Y4PTe3 (Pm-3m)

Y4PTe3 was built from YS (Fm-3m) by replacing 25% of the S by P in an ordered pattern, then replacing S by Te.

Method
The geometry is from PBE (VASP, 450 eV cutoff) under symmetry constraints. Values from the machine-learned potential PET-MAD-S 1.6 and PBEsol (GPAW) follow a separate relaxation.

Computing times, on virtual CPUs of a shared server
Method | k-points | One run
PBE (VASP) | 7×7×7 | not given
PBEsol (GPAW) | 7×7×7 | 2.8 min on 2 CPUs
r2SCAN (GPAW) | 7×7×7 | 7.4 min on 4 CPUs
PET-MAD-S 1.6 | n/a | under 1 s on 1 CPU
One run is the wall time to compute the 8-atom cell from scratch, at fixed geometry with those k-points, plus any analysis of its bands, orbitals and charges, which differs between methods.

The density of states is a broadened average over interpolated bands, and can be 20% or more from the value at the Fermi level itself. PBE: This metal's shear constants change too much with the k-mesh or smearing to give. The formation energy's elemental references include orthorhombic P.

Structure
The crystal is cubic, Pm-3m (No. 221), with a = 6.051 Å. Its sites are P 1a (0, 0, 0); Te 3c (0, 1/2, 1/2); Y 1b (1/2, 1/2, 1/2), 3d (0, 0, 1/2).

Properties
Property | PBE | PET-MAD-S 1.6 | PBEsol
Formation energy (eV/atom) | −1.352 | −1.565 | −1.415
Volume per atom (Å³) | 27.69 | 27.62 | 26.48
Bulk modulus (GPa) | 68 | 66 | 75
Density of states at E_F (states/eV per atom) | 0.45 | n/a | 0.43
Highest phonon at Γ (cm⁻¹) | 195 | 188 | n/a

It has no band gap in PBE, and the states at the Fermi level are mainly Y d. With 9×9×9 k-points in place of 7×7×7, PBE gives a density of states at E_F of 0.50 states/eV per atom.

Stability
At 0 K, PBE finds no imaginary vibration at the zone centre, though PET-MAD-S 1.6 finds it unstable, with imaginary vibration at the zone centre (down to 45i cm⁻¹).